Relaxed structures: AuNiPdSn

Films of AuNiPdSn with (11-20) faces were cut to different thicknesses. Each has the bulk's composition, and bare surfaces. The in-plane lattice was held at the bulk's, and all atoms relaxed.

AuNiPdSn (P3m1), relaxed in WC (SIESTA):
{"group": "P3m1", "cell": {"a": 4.0, "c": 5.159}, "sites": [["Au", "1b", "1/3", "2/3", 0.99], ["Ni", "1b", "1/3", "2/3", 0.4992], ["Pd", "1a", 0, 0, 0.6971], ["Sn", "1c", "2/3", "1/3", 0.3136]]}

The (11-20) surface of AuNiPdSn (P3m1), 4.0 Å film, relaxed in PBEsol (VASP):
8
Lattice="5.1332 0 0 0 6.9086 0 0 0 14.9943" pbc="T T F"
Ni 2.652 1.162 6.249
Au 0.035 1.285 6.598
Sn 3.309 5.644 6.558
Pd 1.704 3.424 6.72
Pd 1.704 6.878 8.274
Sn 3.309 2.189 8.436
Au 0.035 4.739 8.397
Ni 2.652 4.617 8.745

The (11-20) surface of AuNiPdSn (P3m1), 4.0 Å film, relaxed in WC (SIESTA):
8
Lattice="5.1591 0 0 0 6.9281 0 0 0 14.9943" pbc="T T F"
Ni 2.68 1.187 6.267
Sn 3.314 5.649 6.487
Au 0.043 1.288 6.589
Pd 1.701 3.422 6.74
Pd 1.701 6.886 8.254
Au 0.043 4.752 8.405
Sn 3.314 2.185 8.508
Ni 2.68 4.652 8.727

The (11-20) surface of AuNiPdSn (P3m1), 6.0 Å film, relaxed in PBEsol (VASP):
12
Lattice="5.1332 0 0 0 6.9086 0 0 0 16.9887" pbc="T T F"
Ni 2.889 1.27 6.307
Sn 2.288 5.664 6.253
Au 0.213 0.721 6.674
Pd 1.425 3.165 7.135
Pd 2.319 0.341 8.494
Sn 4.046 2.496 8.494
Ni 2.908 4.725 8.494
Au 0.196 5.343 8.494
Pd 1.425 3.165 9.854
Au 0.213 0.721 10.315
Ni 2.889 1.27 10.682
Sn 2.288 5.664 10.736

The (11-20) surface of AuNiPdSn (P3m1), 6.0 Å film, relaxed in WC (SIESTA):
12
Lattice="5.1591 0 0 0 6.9281 0 0 0 16.9887" pbc="T T F"
Sn 2.601 5.708 6.232
Ni 2.897 1.343 6.373
Au 0.191 0.671 6.625
Pd 1.363 3.165 7.129
Pd 2.178 0.325 8.494
Sn 4.034 2.497 8.494
Ni 2.799 4.706 8.494
Au 0.099 5.338 8.494
Pd 1.363 3.165 9.86
Au 0.191 0.671 10.364
Ni 2.897 1.343 10.616
Sn 2.601 5.708 10.756

The (11-20) surface of AuNiPdSn (P3m1), 8.0 Å film, relaxed in PBEsol (VASP):
16
Lattice="5.1332 0 0 0 6.9086 0 0 0 18.983" pbc="T T F"
Ni 2.642 1.169 6.298
Au 0.057 1.166 6.446
Sn 3.293 5.682 6.56
Pd 1.627 3.424 6.712
Sn 3.54 2.317 8.332
Pd 1.594 6.907 8.337
Au 0.046 4.666 8.568
Ni 2.6 4.606 8.68
Ni 2.6 1.152 10.303
Au 0.046 1.212 10.415
Pd 1.594 3.453 10.646
Sn 3.54 5.771 10.651
Pd 1.627 6.878 12.271
Sn 3.293 2.228 12.423
Au 0.057 4.62 12.537
Ni 2.642 4.623 12.685
